Relaxed structures: PbSnP2

In PbSnP2, every P atom was replaced by As or Sb. Each began in the structure of PbSnP2, and the atoms and the lattice relaxed within its symmetry.

PbSnSb2 (R3m), unstable to distortion according to a learned potential, relaxed in PBE+D3(BJ) (VASP):
{"group": "R3m", "cell": {"a": 4.441, "c": 28.142}, "sites": [["Pb", "3a", 0, 0, 0.9968], ["Sb", "3a", 0, 0, 0.1313], ["Sb", "3a", 0, 0, 0.6108], ["Sn", "3a", 0, 0, 0.5111]]}

PbSnAs2 (R3m), held on the lattice of PbSnP2, relaxed in PBE+D3(BJ) (VASP):
{"group": "R3m", "cell": {"a": 4.019, "c": 26.155}, "sites": [["As", "3a", 0, 0, 0.3905], ["As", "3a", 0, 0, 0.8697], ["Pb", "3a", 0, 0, 0.001], ["Sn", "3a", 0, 0, 0.4888]]}
